Relaxed structures: HfTi3Si8

In HfTi3Si8, one Ti atom in 6 (site 2 of 2) was replaced by Mg, V or Zr. All runs used one cell of 24 atoms, in which the atoms and the lattice relaxed.

HfTi3Si8 (C222), relaxed in LDA (Quantum ESPRESSO):
{"group": "C222", "cell": {"a": 8.225, "b": 8.542, "c": 4.789}, "sites": [["Hf", "2d", 0, 0, 0.5], ["Si", "4e", 0.1691, 0, 0], ["Si", "4f", 0.1581, 0.5, 0.5], ["Si", "8l", 0.0885, 0.2552, 0.2437], ["Ti", "2b", 0, 0.5, 0], ["Ti", "4k", 0.25, 0.25, 0.748]]}

Mg substituting for Ti (site 2 of 2) in HfTi3Si8 (C222), 1 in 6, relaxed in LDA (Quantum ESPRESSO):
24
Lattice="4.8 4.1203 4.3016 -4.8 4.1457 -4.326 -4.8 4.1203 4.3016" pbc="T T T"
Si -3.738 4.809 -2.146
Si -2.386 2.825 -0.025
Ti -4.781 4.127 -0.005
Si -2.438 5.393 0.049
Si -4.801 6.878 -0.014
Si 0.027 6.925 0.049
Hf -2.406 8.256 -0.031
Si -3.533 3.458 2.08
Si 1.062 3.457 2.122
Si -1.172 4.902 2.097
Ti -3.594 6.193 2.139
Ti 1.218 6.193 2.139
Ti -1.215 2.06 2.151
Si -5.964 7.438 2.173
Si -1.172 7.485 2.18
Si -3.533 8.928 2.197
Si 0.027 5.461 4.228
Si -2.438 6.994 4.229
Hf -2.406 4.13 4.309
Si -4.801 5.509 4.291
Ti -4.781 8.26 4.283
Si -2.386 9.561 4.302
Si -1.164 9.069 6.406
Mg -1.223 6.181 6.452

V substituting for Ti (site 2 of 2) in HfTi3Si8 (C222), 1 in 6, relaxed in LDA (Quantum ESPRESSO):
24
Lattice="4.7683 4.0978 4.2572 -4.7683 4.0914 -4.2511 -4.7683 4.0978 4.2572" pbc="T T T"
Si -3.592 4.824 -2.093
Si 0.002 1.379 0.003
Si -2.385 2.805 0.004
Ti -4.767 4.105 -0.005
Ti 0.001 4.084 0.012
Si -2.372 5.394 -0.026
Si -4.766 6.81 0.003
Hf -7.151 8.178 -0.003
Ti -1.2 2.049 2.129
Si -3.627 3.363 2.08
Si 1.176 3.365 2.099
Si -1.164 4.823 2.084
Ti -3.564 6.143 2.132
Ti 1.197 6.143 2.132
Si -5.93 7.5 2.178
Si -1.164 7.464 2.179
Si -3.627 8.924 2.183
Si -4.777 10.898 4.229
Hf 2.385 4.109 4.266
Si -0.008 5.487 4.292
Si -2.372 6.893 4.289
Si -2.385 9.482 4.26
Si -1.162 8.885 6.343
V -1.2 6.147 6.386

Zr substituting for Ti (site 2 of 2) in HfTi3Si8 (C222), 1 in 6, relaxed in LDA (Quantum ESPRESSO):
24
Lattice="4.8278 4.1382 4.2995 -4.8278 4.14 -4.3012 -4.8278 4.1382 4.2995" pbc="T T T"
Si -3.692 4.855 -2.101
Si -0.004 1.405 0
Si -2.41 2.817 -0.003
Si -2.452 5.42 0.046
Si -4.832 6.873 -0.001
Hf -2.412 8.265 -0.009
Si 0.025 6.909 0.059
Ti -1.217 2.069 2.15
Si -3.598 3.427 2.102
Si 1.136 3.423 2.099
Si -1.175 4.874 2.105
Ti -3.622 6.208 2.149
Ti 1.23 6.208 2.149
Si -6.005 7.5 2.191
Si -1.175 7.542 2.193
Si -3.598 8.989 2.196
Si 0.025 5.507 4.239
Hf -2.412 4.152 4.306
Si -2.452 6.996 4.252
Ti -4.833 8.29 4.29
Ti -0.006 8.264 4.308
Si -2.41 9.6 4.301
Zr -1.211 6.207 6.449
Si -1.177 9.055 6.406
